Relaxed structures: ZnTe

In ZnTe, one Te atom in 18 was replaced by Cl, I or Bi. All runs used one cell of 36 atoms, in which the atoms and the lattice relaxed.

Cl substituting for Te in ZnTe (P63mc), 1 in 18, relaxed in PBEsol:
{"group": "R3m", "cell": {"a": 12.873, "c": 21.0}, "sites": [["Cl", "3a", 0, 0, 0.0131], ["Te", "3a", 0, 0, 0.3472], ["Te", "3a", 0, 0, 0.6821], ["Te", "9b", 0.2204, 0.1102, 0.1788], ["Te", "9b", 0.2215, 0.1108, 0.5145], ["Te", "9b", 0.2219, 0.4438, 0.5159], ["Te", "18c", 0.0001, 0.3347, 0.6806], ["Zn", "3a", 0, 0, 0.2224], ["Zn", "3a", 0, 0, 0.557], ["Zn", "3a", 0, 0, 0.8868], ["Zn", "9b", 0.2213, 0.1106, 0.0537], ["Zn", "9b", 0.2214, 0.1107, 0.3896], ["Zn", "9b", 0.2221, 0.4442, 0.3898], ["Zn", "18c", 0.0004, 0.3316, 0.2218]]}

I substituting for Te in ZnTe (P63mc), 1 in 18, relaxed in PBEsol:
{"group": "R3m", "cell": {"a": 12.947, "c": 21.076}, "sites": [["I", "3a", 0, 0, 0.0149], ["Te", "3a", 0, 0, 0.3468], ["Te", "3a", 0, 0, 0.6819], ["Te", "9b", 0.221, 0.442, 0.514], ["Te", "9b", 0.2214, 0.1107, 0.5146], ["Te", "9b", 0.222, 0.444, 0.8478], ["Te", "18c", 0.0018, 0.335, 0.0135], ["Zn", "3a", 0, 0, 0.2214], ["Zn", "3a", 0, 0, 0.5567], ["Zn", "3a", 0, 0, 0.8786], ["Zn", "9b", 0.2137, 0.4274, 0.7244], ["Zn", "9b", 0.2206, 0.1103, 0.3898], ["Zn", "9b", 0.2218, 0.4437, 0.3885], ["Zn", "18c", 0.001, 0.3338, 0.2218]]}
